Relaxed structures: HfZr2N

A uniaxial stress strained HfZr2N along [100]. Positive strain is tensile. Indices refer to the conventional cell of the ordered crystal (C2). On the hexagonal axes of the simpler crystal in which Zr and Hf aren't told apart, [100] is of the type <11-20>. The atoms and the rest of the lattice relaxed, so that the only stress is the imposed one.

HfZr2N (C2), relaxed in MS-PBEl (VASP):
{"group": "C2", "cell": {"a": 5.596, "b": 9.782, "c": 5.24, "beta": 90.88}, "sites": [["Hf", "4c", 0.1746, 0.1751, 0.7494], ["N", "2a", 0, 0.6658, 0], ["N", "2b", 0, 0.3316, 0.5], ["Zr", "4c", 0.1561, 0.5009, 0.7484], ["Zr", "4c", 0.1762, 0.8252, 0.7519]]}

HfZr2N (C2), -1% uniaxial strain along [100], relaxed in r2SCAN (our DFT code):
{"group": "C2", "cell": {"a": 5.553, "b": 9.832, "c": 5.254, "beta": 90.79}, "sites": [["Hf", "4c", 0.1753, 0.1754, 0.7473], ["N", "2a", 0, 0.6648, 0], ["N", "2b", 0, 0.3331, 0.5], ["Zr", "4c", 0.1585, 0.5009, 0.7485], ["Zr", "4c", 0.1773, 0.8247, 0.7541]]}

HfZr2N (C2), -1% uniaxial strain along [100], relaxed in PBEsol (our DFT code):
{"group": "C2", "cell": {"a": 5.503, "b": 9.727, "c": 5.21, "beta": 90.73}, "sites": [["Hf", "4c", 0.1749, 0.1749, 0.7473], ["N", "2a", 0, 0.6648, 0], ["N", "2b", 0, 0.3333, 0.5], ["Zr", "4c", 0.1586, 0.5008, 0.7485], ["Zr", "4c", 0.1767, 0.8253, 0.754]]}

HfZr2N (C2), -1% uniaxial strain along [100], relaxed in HSE06 (our DFT code):
{"group": "C2", "cell": {"a": 5.549, "b": 9.798, "c": 5.249, "beta": 90.55}, "sites": [["Hf", "4c", 0.175, 0.1752, 0.7475], ["N", "2a", 0, 0.6652, 0], ["N", "2b", 0, 0.3337, 0.5], ["Zr", "4c", 0.1566, 0.5008, 0.7489], ["Zr", "4c", 0.1769, 0.8246, 0.7534]]}

HfZr2N (C2), -0.5% uniaxial strain along [100], relaxed in r2SCAN (our DFT code):
{"group": "C2", "cell": {"a": 5.581, "b": 9.81, "c": 5.25, "beta": 90.79}, "sites": [["Hf", "4c", 0.1746, 0.1751, 0.2486], ["N", "2a", 0, 0.3325, 0], ["N", "2b", 0, 0.6655, 0.5], ["Zr", "4c", 0.1566, 0.5009, 0.2485], ["Zr", "4c", 0.1766, 0.825, 0.2526]]}

HfZr2N (C2), -0.5% uniaxial strain along [100], relaxed in PBEsol (our DFT code):
{"group": "C2", "cell": {"a": 5.531, "b": 9.706, "c": 5.205, "beta": 90.73}, "sites": [["Hf", "4c", 0.1743, 0.1746, 0.7487], ["N", "2a", 0, 0.6655, 0], ["N", "2b", 0, 0.3327, 0.5], ["Zr", "4c", 0.1568, 0.5008, 0.7486], ["Zr", "4c", 0.176, 0.8255, 0.7525]]}

HfZr2N (C2), -0.5% uniaxial strain along [100], relaxed in HSE06 (our DFT code):
{"group": "C2", "cell": {"a": 5.577, "b": 9.778, "c": 5.244, "beta": 90.55}, "sites": [["Hf", "4c", 0.1744, 0.1749, 0.2488], ["N", "2a", 0, 0.3331, 0], ["N", "2b", 0, 0.6658, 0.5], ["Zr", "4c", 0.1549, 0.5008, 0.2489], ["Zr", "4c", 0.1763, 0.8249, 0.252]]}

HfZr2N (C2), +0.5% uniaxial strain along [100], relaxed in r2SCAN (our DFT code):
{"group": "C2", "cell": {"a": 5.637, "b": 9.769, "c": 5.24, "beta": 90.79}, "sites": [["Hf", "4c", 0.1735, 0.1746, 0.7512], ["N", "2a", 0, 0.6668, 0], ["N", "2b", 0, 0.3312, 0.5], ["Zr", "4c", 0.1531, 0.501, 0.7486], ["Zr", "4c", 0.1754, 0.8254, 0.7499]]}

HfZr2N (C2), +0.5% uniaxial strain along [100], relaxed in PBEsol (our DFT code):
{"group": "C2", "cell": {"a": 5.586, "b": 9.665, "c": 5.194, "beta": 90.73}, "sites": [["Hf", "4c", 0.1732, 0.1741, 0.7514], ["N", "2a", 0, 0.6668, 0], ["N", "2b", 0, 0.3314, 0.5], ["Zr", "4c", 0.1534, 0.5009, 0.7486], ["Zr", "4c", 0.1748, 0.8259, 0.7498]]}

HfZr2N (C2), +0.5% uniaxial strain along [100], relaxed in HSE06 (our DFT code):
{"group": "C2", "cell": {"a": 5.633, "b": 9.741, "c": 5.235, "beta": 90.55}, "sites": [["Hf", "4c", 0.1735, 0.1744, 0.7511], ["N", "2a", 0, 0.667, 0], ["N", "2b", 0, 0.3319, 0.5], ["Zr", "4c", 0.1516, 0.5008, 0.749], ["Zr", "4c", 0.1754, 0.8253, 0.7495]]}

HfZr2N (C2), +1% uniaxial strain along [100], relaxed in r2SCAN (our DFT code):
{"group": "C2", "cell": {"a": 5.665, "b": 9.75, "c": 5.235, "beta": 90.78}, "sites": [["Hf", "4c", 0.173, 0.1743, 0.7524], ["N", "2a", 0, 0.6674, 0], ["N", "2b", 0, 0.3306, 0.5], ["Zr", "4c", 0.1514, 0.501, 0.7487], ["Zr", "4c", 0.1749, 0.8256, 0.7486]]}

HfZr2N (C2), +1% uniaxial strain along [100], relaxed in PBEsol (our DFT code):
{"group": "C2", "cell": {"a": 5.614, "b": 9.647, "c": 5.188, "beta": 90.72}, "sites": [["Hf", "4c", 0.1728, 0.1739, 0.2525], ["N", "2a", 0, 0.3308, 0], ["N", "2b", 0, 0.6674, 0.5], ["Zr", "4c", 0.1518, 0.5009, 0.2487], ["Zr", "4c", 0.1743, 0.8261, 0.2486]]}

HfZr2N (C2), +1% uniaxial strain along [100], relaxed in MS-PBEl (VASP):
{"group": "C2", "cell": {"a": 5.652, "b": 9.743, "c": 5.23, "beta": 90.87}, "sites": [["Hf", "4c", 0.1737, 0.1747, 0.2519], ["N", "2a", 0, 0.3303, 0], ["N", "2b", 0, 0.6671, 0.5], ["Zr", "4c", 0.1527, 0.501, 0.2486], ["Zr", "4c", 0.1752, 0.8257, 0.2493]]}

HfZr2N (C2), +1% uniaxial strain along [100], relaxed in r2SCAN+SOC (our DFT code):
{"group": "C2", "cell": {"a": 5.662, "b": 9.748, "c": 5.234, "beta": 90.82}, "sites": [["Hf", "4c", 0.1729, 0.1744, 0.7523], ["N", "2a", 0, 0.6674, 0], ["N", "2b", 0, 0.3306, 0.5], ["Zr", "4c", 0.1516, 0.5011, 0.7487], ["Zr", "4c", 0.175, 0.8256, 0.7487]]}

HfZr2N (C2), +1% uniaxial strain along [100], relaxed in HSE06 (our DFT code):
{"group": "C2", "cell": {"a": 5.661, "b": 9.723, "c": 5.23, "beta": 90.55}, "sites": [["Hf", "4c", 0.1731, 0.1742, 0.2522], ["N", "2a", 0, 0.3314, 0], ["N", "2b", 0, 0.6676, 0.5], ["Zr", "4c", 0.15, 0.5008, 0.249], ["Zr", "4c", 0.1749, 0.8255, 0.2484]]}

HfZr2N (C2), +1% uniaxial strain along [100], other dimensions held, relaxed in r2SCAN (our DFT code):
{"group": "C2", "cell": {"a": 5.665, "b": 9.789, "c": 5.245, "beta": 90.79}, "sites": [["Hf", "4c", 0.1735, 0.1747, 0.2517], ["N", "2a", 0, 0.331, 0], ["N", "2b", 0, 0.667, 0.5], ["Zr", "4c", 0.152, 0.501, 0.2487], ["Zr", "4c", 0.1754, 0.8253, 0.2494]]}

HfZr2N (C2), +1% uniaxial strain along [100], other dimensions held, relaxed in PBEsol (our DFT code):
{"group": "C2", "cell": {"a": 5.614, "b": 9.684, "c": 5.2, "beta": 90.74}, "sites": [["Hf", "4c", 0.1732, 0.1743, 0.2519], ["N", "2a", 0, 0.3312, 0], ["N", "2b", 0, 0.6671, 0.5], ["Zr", "4c", 0.1522, 0.5009, 0.2487], ["Zr", "4c", 0.1748, 0.8257, 0.2492]]}

HfZr2N (C2), +1% uniaxial strain along [100], other dimensions held, relaxed in HSE06 (our DFT code):
{"group": "C2", "cell": {"a": 5.661, "b": 9.76, "c": 5.239, "beta": 90.55}, "sites": [["Hf", "4c", 0.1736, 0.1745, 0.2516], ["N", "2a", 0, 0.3317, 0], ["N", "2b", 0, 0.6673, 0.5], ["Zr", "4c", 0.1505, 0.5008, 0.2491], ["Zr", "4c", 0.1754, 0.8252, 0.249]]}
